Relaxed structures: HfPdAu6

The Pd and Hf atoms of HfPdAu6 were arranged in different patterns on the sites that they share. All patterns used one cell of 24 atoms with 6 of these sites, and the atoms and the lattice relaxed.

HfPdAu6 (C2/m), C2/m order with 50% unlike pairs, relaxed in r2SCAN:
{"group": "C2/m", "cell": {"a": 9.111, "b": 4.122, "c": 8.429, "beta": 118.28}, "sites": [["Au", "4i", 0.0015, 0.5, 0.2494], ["Au", "4i", 0.2484, 0, 0.375], ["Au", "4i", 0.2486, 0, 0.8726], ["Hf", "2a", 0, 0, 0], ["Pd", "2c", 0, 0, 0.5]]}

HfPdAu6 (C2/m), C2/m order with 50% unlike pairs, relaxed in PBEsol:
{"group": "C2/m", "cell": {"a": 9.035, "b": 4.091, "c": 8.311, "beta": 117.94}, "sites": [["Au", "4i", 0.0009, 0.5, 0.25], ["Au", "4i", 0.2488, 0, 0.3757], ["Au", "4i", 0.2489, 0, 0.8725], ["Hf", "2a", 0, 0, 0], ["Pd", "2c", 0, 0, 0.5]]}

HfPdAu6 (C2/m), C2/m order with 83% unlike pairs, relaxed in PBEsol:
{"group": "C2/m", "cell": {"a": 8.847, "b": 12.51, "c": 8.366, "beta": 118.24}, "sites": [["Au", "4i", 0.0076, 0.5, 0.253], ["Au", "4i", 0.2454, 0, 0.372], ["Au", "4i", 0.2485, 0, 0.8821], ["Au", "8j", 0.0048, 0.1673, 0.753], ["Au", "8j", 0.2484, 0.1689, 0.6208], ["Au", "8j", 0.25, 0.1655, 0.1281], ["Hf", "2c", 0, 0, 0.5], ["Hf", "4g", 0, 0.3353, 0], ["Pd", "2a", 0, 0, 0], ["Pd", "4h", 0, 0.3354, 0.5]]}

HfPdAu6 (C2), relaxed in PBEsol:
{"group": "C2", "cell": {"a": 8.853, "b": 12.559, "c": 8.302, "beta": 118.0}, "sites": [["Au", "4c", 0.0018, 0.5011, 0.2494], ["Au", "4c", 0.0018, 0.1678, 0.2512], ["Au", "4c", 0.0033, 0.8309, 0.7522], ["Au", "4c", 0.2463, 0.1632, 0.1224], ["Au", "4c", 0.2484, 0.9997, 0.8747], ["Au", "4c", 0.2484, 0.5008, 0.6237], ["Au", "4c", 0.2487, 0.3333, 0.8712], ["Au", "4c", 0.2493, 0.8349, 0.6219], ["Au", "4c", 0.2497, 0.1682, 0.6248], ["Hf", "2a", 0, 0.3321, 0], ["Hf", "2a", 0, 0.6664, 0], ["Hf", "2b", 0, 0.6685, 0.5], ["Pd", "2a", 0, 0.9984, 0], ["Pd", "2b", 0, 0.0012, 0.5], ["Pd", "2b", 0, 0.3333, 0.5]]}
